Relaxed structures: LaScPd2Ga2

Superlattices of LaScPd2Ga2 and LaScPd2In2 were built with (11-20) interfaces. Each has n planes of Ga and then n of In, and n was varied. Each stands free: its atoms and lattice relaxed, so the two kinds of layer share one in-plane lattice. The two pure crystals are given unstrained, in the same structure.

LaScPd2Ga2 (P-3m1), relaxed in PBEsol (VASP):
{"group": "P-3m1", "cell": {"a": 4.433, "c": 6.829}, "sites": [["Ga", "2d", "1/3", "2/3", 0.7008], ["La", "1a", 0, 0, 0], ["Pd", "2d", "1/3", "2/3", 0.2982], ["Sc", "1b", 0, 0, 0.5]]}

LaScPd2InGa (P2/m), 1 + 1 superlattice, relaxed in PBEsol (VASP):
{"group": "P2/m", "cell": {"a": 6.856, "b": 4.554, "c": 7.883, "beta": 90.36}, "sites": [["Ga", "2n", 0.2997, 0.5, 0.171], ["In", "2m", 0.2933, 0, 0.6646], ["La", "1a", 0, 0, 0], ["La", "1f", 0, 0.5, 0.5], ["Pd", "2m", 0.2881, 0, 0.3211], ["Pd", "2n", 0.3034, 0.5, 0.8482], ["Sc", "1d", 0.5, 0, 0], ["Sc", "1h", 0.5, 0.5, 0.5]]}

LaScPd2InGa (P2/c), 2 + 2 superlattice, relaxed in PBEsol (VASP):
{"group": "P2/c", "cell": {"a": 6.846, "b": 9.155, "c": 7.856, "beta": 90.14}, "sites": [["Ga", "4g", 0.2995, 0.3795, 0.0818], ["In", "4g", 0.2935, 0.1234, 0.5882], ["La", "2e", 0, 0.1417, 0.25], ["La", "2e", 0, 0.385, 0.75], ["Pd", "4g", 0.288, 0.1374, 0.9289], ["Pd", "4g", 0.2992, 0.3818, 0.4115], ["Sc", "2f", 0.5, 0.1384, 0.25], ["Sc", "2f", 0.5, 0.3822, 0.75]]}

LaScPd2In2 (P-3m1), relaxed in PBEsol (VASP):
{"group": "P-3m1", "cell": {"a": 4.674, "c": 6.83}, "sites": [["In", "2d", "1/3", "2/3", 0.7054], ["La", "1a", 0, 0, 0], ["Pd", "2d", "1/3", "2/3", 0.2872], ["Sc", "1b", 0, 0, 0.5]]}
